LaAgS (P4/nmm)

This crystal was built from LaAgO (P4/nmm) by replacing O by S.

VASP relaxed the cell in r2SCAN, with PBE PAW potentials (S, Ag, La), a 520 eV cutoff, Gaussian smearing of 0.1 eV. A copy was also relaxed with PBEsol (VASP), the machine-learned potential MACE-MPA-0 and r2SCAN+D3(BJ) (VASP).

Computing times, on virtual CPUs of a shared Intel Xeon server
Method | k-points | One run
r2SCAN (VASP) | 9×9×5 | 4.5 min on 2 CPUs
PBEsol (VASP) | 9×9×5 | 3.3 min on 1 CPU
r2SCAN+D3(BJ) (VASP) | 9×9×5 | 3.2 min on 4 CPUs
mBEEF (VASP) | 9×9×5 | 5.2 min on 2 CPUs
HSEsol (VASP) | 5×5×3 | 4.6 min on 16 CPUs
HSE06 (VASP) | 8×8×6 | 18 min on 16 CPUs
MACE-MPA-0 | n/a | under 1 s on 1 CPU
One run is the wall time to compute the 6-atom cell from scratch, at fixed geometry with those k-points, plus any analysis of its bands, orbitals and charges, which differs between methods. HSE06 (VASP) takes its exact exchange from every second k-point along each axis.

An atom moved by 0.8 Å as the cell relaxed, so its bonds may not be those that it was built with. The cell's proportions changed by 37% as it relaxed. A machine-learned potential finds that this structure, once disturbed, distorts and gains at least 183 meV per atom. The formation energy's elemental references include the S8 molecule. The density of states is a broadened average over interpolated bands, and can be 20% or more from the value at the Fermi level itself.

Method | Formation energy (eV/atom) | Volume per atom (Å³) | Density of states at E_F (states/eV per atom)
r2SCAN | −1.182 | 27.69 | 0.15
PBEsol | −0.995 | 25.35 | 0.18
MACE-MPA-0 | −1.046 | 28.72 | n/a
r2SCAN+D3(BJ) | −1.192 | 26.61 | 0.16

It has no band gap in r2SCAN. It has none in HSE06 either. r2SCAN in the program GPAW has no result, as it didn't converge within the allowed steps. LDA in the program GPAW has no result, as it didn't converge within the allowed steps.

At 0 K, MACE-MPA-0 finds it unstable against strain.

The crystal is tetragonal, P4/nmm (No. 129, origin choice 1), with a = 4.854 Å, c = 7.050 Å. Its sites are S 2a (0, 0, 0); Ag 2c (1/2, 0, 0.356); La 2c (0, 1/2, 0.206).